Relaxed structures: ScAlN2

One point defect at a time was put into ScAlN2: N vacancy (next to 3 Al and 1 Sc); N interstitial; O interstitial. The perfect cell has 36 atoms. Its lattice was held, and the atoms relaxed.

A neutral N vacancy (next to 3 Al and 1 Sc) in ScAlN2 (P3m1), 36-atom cell, spin-polarized, relaxed in PBEsol:
{"group": "R3m", "cell": {"a": 9.984, "c": 15.299}, "sites": [["Al", "9b", 0.2165, 0.4331, 0.6091], ["Al", "9b", 0.22, 0.11, 0.6115], ["Al", "9b", 0.2221, 0.111, 0.278], ["N", "3a", 0, 0, 0.2465], ["N", "3a", 0, 0, 0.5786], ["N", "9b", 0.2193, 0.1096, 0.7346], ["N", "9b", 0.2207, 0.1103, 0.0646], ["N", "9b", 0.2218, 0.4436, 0.0673], ["N", "18c", 0.0041, 0.3333, 0.2468], ["Sc", "3a", 0, 0, 0.1066], ["Sc", "3a", 0, 0, 0.439], ["Sc", "3a", 0, 0, 0.781], ["Sc", "18c", 0.0006, 0.3326, 0.7731]]}

A neutral N interstitial in ScAlN2 (P3m1), 36-atom cell, spin-polarized, relaxed in PBEsol:
37
Lattice="-4.992 -2.8822 5.0995 -4.992 2.8822 -5.0995 0 -5.7643 -5.0995" pbc="T T T"
Al -5.003 -2.833 -7.606
N -5 -2.83 -5.727
Sc -3.337 -1.847 -5.18
Sc -4.985 -4.755 -5.127
Sc -8.331 -4.747 -5.115
Sc -1.672 -4.718 -5.099
Sc -6.666 -1.863 -5.114
Sc -5.02 1.029 -5.105
N -8.305 -4.781 -2.994
N -4.985 -4.756 -2.961
N -1.709 -4.826 -2.976
N -6.62 -1.866 -2.994
N -3.343 -1.87 -3.027
N -4.982 1.007 -2.978
Al -6.678 -5.725 -2.551
Al -8.238 -2.875 -2.575
Al -4.992 -2.805 -2.55
Al -3.306 -5.726 -2.518
Al -1.856 -2.983 -2.478
Al -3.317 0.046 -2.502
Al -6.658 0.064 -2.506
N -6.708 -5.719 -0.695
N -3.283 -5.739 -0.651
N -8.378 -2.796 -0.714
N -5.011 -2.782 -0.694
N -1.688 -2.819 -0.63
N -3.317 0.046 -0.628
N -6.659 0.06 -0.627
Sc -4.971 -4.764 -0.215
Sc -6.679 -1.872 -0.08
Sc -3.36 -1.879 0.001
N -5.212 -5.416 1.83
N -4.522 -4.236 1.83
N -6.662 -1.858 2.073
N -3.286 -1.796 2.124
Al -4.954 -2.593 2.621
N -5.013 -2.816 4.469

A neutral O interstitial in ScAlN2 (P3m1), 36-atom cell, relaxed in PBEsol:
37
Lattice="-4.992 -2.8822 5.0995 -4.992 2.8822 -5.0995 0 -5.7643 -5.0995" pbc="T T T"
Al -4.969 -2.9 -7.63
N -4.992 -2.902 -5.751
Sc -8.324 -4.831 -5.159
Sc -4.98 -4.83 -5.173
Sc -3.323 -1.946 -5.168
Sc -1.676 -4.844 -5.133
Sc -6.667 -1.947 -5.147
Sc -5.016 0.925 -5.141
N -4.988 -4.854 -3.04
N -8.309 -4.827 -3.027
N -1.634 -4.814 -3.005
N -3.338 -1.961 -3.016
N -6.655 -1.93 -3.023
N -4.899 0.953 -3.017
Al -6.658 -5.814 -2.554
Al -8.35 -2.899 -2.559
Al -5.018 -2.921 -2.585
Al -3.329 -0.023 -2.557
Al -3.288 -5.664 -2.521
Al -1.692 -2.959 -2.542
Al -6.497 -0.014 -2.546
N -6.664 -5.816 -0.679
N -3.345 -5.788 -0.651
N -8.353 -2.907 -0.682
N -5.05 -2.933 -0.739
N -1.669 -2.929 -0.673
N -6.656 -0.014 -0.677
N -3.326 -0.012 -0.691
Sc -5.016 -4.822 -0.063
Sc -6.674 -1.953 -0.112
Sc -3.345 -1.962 -0.14
O -3.78 -2.705 1.726
N -2.792 -1.625 1.948
N -6.705 -1.97 2.044
N -5.091 -4.94 2.071
Al -5.28 -3.109 2.591
N -5 -2.915 4.41
